Crystal record: Ni2PtAgCu4 (Pmm2)

This crystal was built from Ni3AgCu4 (Pmm2; itself made from Cu by substitution) by replacing 33.3% of the Ni by Pt in an ordered pattern.

We optimised the atoms and lattice with plane-wave r2SCAN, keeping the symmetry. For comparison we relaxed it with the hybrid HSE06, the machine-learned potential SevenNet-l3i5 and the hybrid HSE03.

Computing times, on virtual CPUs of a shared AMD EPYC server
Method | k-points | One run
r2SCAN | 15×6×8 | 4.1 min on 1 CPU
r2SCAN+rVV10 | 15×6×8 | 2.7 min on 2 CPUs
HSE03 | 12×5×7 | 78 s on 8 CPUs
HSE06 | 12×5×7 | 63 s on 8 CPUs
SevenNet-l3i5 | n/a | under 1 s on 1 CPU
One run is the wall time to compute the 8-atom cell from scratch, at fixed geometry with those k-points, plus any analysis of its bands, orbitals and charges, which differs between methods.

The properties listed below are for a state with no moment on Ni. HSE06 tends to make a metal's bands too wide and its moments too large, so a GGA is often nearer to measurement. HSE03 tends to make a metal's bands too wide and its moments too large, so a GGA is often nearer to measurement. HSE03 is the screened hybrid HSE with about the range that was first printed for it, which is shorter than HSE06's. The density of states is a broadened average over interpolated bands, and can be 20% or more from the value at the Fermi level itself.

The crystal is orthorhombic (Pmm2). Its primitive cell in extended XYZ format, in Å:
8
Lattice="2.648 0 0 0 7.1008 0 0 0 5.2836" pbc="T T T"
Pt 0 0 0.036
Ni 1.324 5.365 1.408
Ni 1.324 1.735 1.408
Cu 1.324 1.747 3.869
Cu 0 3.55 2.611
Cu 1.324 5.354 3.869
Cu 0 0 2.649
Ag 0 3.55 0.001

Property | Method and value
Formation energy (eV/atom) | r2SCAN gives 0.038, HSE06 gives 0.057, SevenNet-l3i5 gives 0.034
Volume per atom (Å³) | r2SCAN gives 12.42, HSE06 gives 12.68, SevenNet-l3i5 gives 12.81, HSE03 gives 12.71
Bulk modulus (GPa) | r2SCAN gives 178, SevenNet-l3i5 gives 150
Density of states within 0.4 eV of E_F (states/eV per atom) | r2SCAN gives 0.77, HSE06 gives 0.41, HSE03 gives 0.47
Shear modulus (GPa) | r2SCAN gives 60, SevenNet-l3i5 gives 45
Debye temperature from elasticity (K) | r2SCAN gives 335, SevenNet-l3i5 gives 290

It has no band gap in r2SCAN. It has none in HSE03 or HSE06 either.

At 0 K, PBEsol in a DFT program finds no imaginary vibration at the zone centre. In r2SCAN it is unstable against its elements.